Relaxed structures: CoFe

The crystal structure of CoFe was changed from C2/m to CuPt type or CsCl type. The composition was held, and the atoms and the lattice relaxed within each structure's symmetry.

CoFe (C2/m), spin-polarized, relaxed in PBEsol (VASP):
{"group": "C2/m", "cell": {"a": 4.848, "b": 7.908, "c": 6.813, "beta": 90.15}, "sites": [["Co", "4i", 0.1654, 0.5, 0.1661], ["Co", "8j", 0.1607, 0.253, 0.6667], ["Fe", "2c", 0, 0, 0.5], ["Fe", "2d", 0, 0.5, 0.5], ["Fe", "4g", 0, 0.2512, 0], ["Fe", "4i", 0.1649, 0, 0.1674]]}

CoFe (C2/m), spin-polarized, relaxed in PW91 (SIESTA):
{"group": "C2/m", "cell": {"a": 4.953, "b": 8.049, "c": 6.96, "beta": 90.07}, "sites": [["Co", "4i", 0.1673, 0.5, 0.1663], ["Co", "8j", 0.1624, 0.2524, 0.6665], ["Fe", "2c", 0, 0, 0.5], ["Fe", "2d", 0, 0.5, 0.5], ["Fe", "4g", 0, 0.2526, 0], ["Fe", "4i", 0.1672, 0, 0.1668]]}

CoFe (R-3m), spin-polarized, relaxed in PW91 (SIESTA):
{"group": "R-3m", "cell": {"a": 2.547, "c": 12.219}, "sites": [["Co", "3b", 0, 0, 0.5], ["Fe", "3a", 0, 0, 0]]}

CoFe (Pm-3m), spin-polarized, relaxed in PW91 (SIESTA):
{"group": "Pm-3m", "cell": {"a": 2.854}, "sites": [["Co", "1b", 0.5, 0.5, 0.5], ["Fe", "1a", 0, 0, 0]]}
